Li2Sr2PSb (P-6m2)

Li2Sr2PSb was built from Li2Sr2PAs (P-6m2) by replacing As by Sb.

VASP relaxed the cell in HSE06, with PBE PAW potentials (Li_sv, P, Sr_sv, Sb_GW), a 520 eV cutoff, Gaussian smearing of 0.02 eV, 25% exact exchange screened at 0.2 1/Å, and energies, forces and stresses corrected to twice the k-points along each axis by r2SCAN's change. That geometry also served for the hybrid DD-r2SCANH (VASP). A copy was also relaxed with r2SCAN (VASP) and the machine-learned potential PET-OMat-S.

Computing times, on virtual CPUs of a shared AMD EPYC server
Method | k-points | One run
HSE06 (VASP) | 5×5×3 | 7.9 min on 8 CPUs
r2SCAN (VASP) | 7×7×4 | 2.2 min on 1 CPU
rMGGAC (VASP) | 7×7×4 | 31 min on 1 CPU
DD-r2SCANH (VASP) | 4×4×2 | 7.1 min on 2 CPUs
PET-OMat-S | n/a | under 1 s on 1 CPU
One run is the wall time to compute the 6-atom cell from scratch, at fixed geometry with those k-points, plus any analysis of its bands, orbitals and charges, which differs between methods. One run of DD-r2SCANH (VASP) leaves out the run for its permittivity. Semilocal runs correct the energies, forces and stresses of HSE06 (VASP) for a coarse k-mesh, and a single run's time leaves them out.

Spin-orbit coupling is left out of the properties listed below, though the crystal holds Sb. The formation energy's elemental references include orthorhombic P. DD-r2SCANH is a dielectric-dependent global hybrid on r2SCAN, whose share of exact exchange is 1/ε∞. By the cell's electronic permittivity in PBEsol, 1/ε∞ is 10.7%.

Property | Method and value
Band gap (eV) | HSE06 gives 1.58, r2SCAN gives 1.36, DD-r2SCANH gives 1.82
Formation energy (eV/atom) | HSE06 gives −1.045, r2SCAN gives −1.113, PET-OMat-S gives −0.934
Volume per atom (Å³) | HSE06 gives 25.07, r2SCAN gives 25.23, PET-OMat-S gives 25.34
Bulk modulus (GPa) | PET-OMat-S gives 37
Harmonic-mean electron mass (m_e) | r2SCAN gives 0.422
Harmonic-mean hole mass (m_e) | r2SCAN gives 0.30
Shear modulus (GPa) | PET-OMat-S gives 29

In HSE06 the gap is indirect; the valence edge is mainly Sb p.

At 0 K, PBEsol in the program GPAW finds it unstable, with imaginary vibration at the zone centre (down to 26i cm⁻¹), though PBEsol in the program VASP finds no imaginary vibration at the zone centre.

Hexagonal, P-6m2 (No. 187), with a = 4.576 Å, c = 8.295 Å
Li 1a (0, 0, 0), 1d (1/3, 2/3, 1/2)
P 1c (1/3, 2/3, 0)
Sb 1b (0, 0, 1/2)
Sr 2i (2/3, 1/3, 0.237)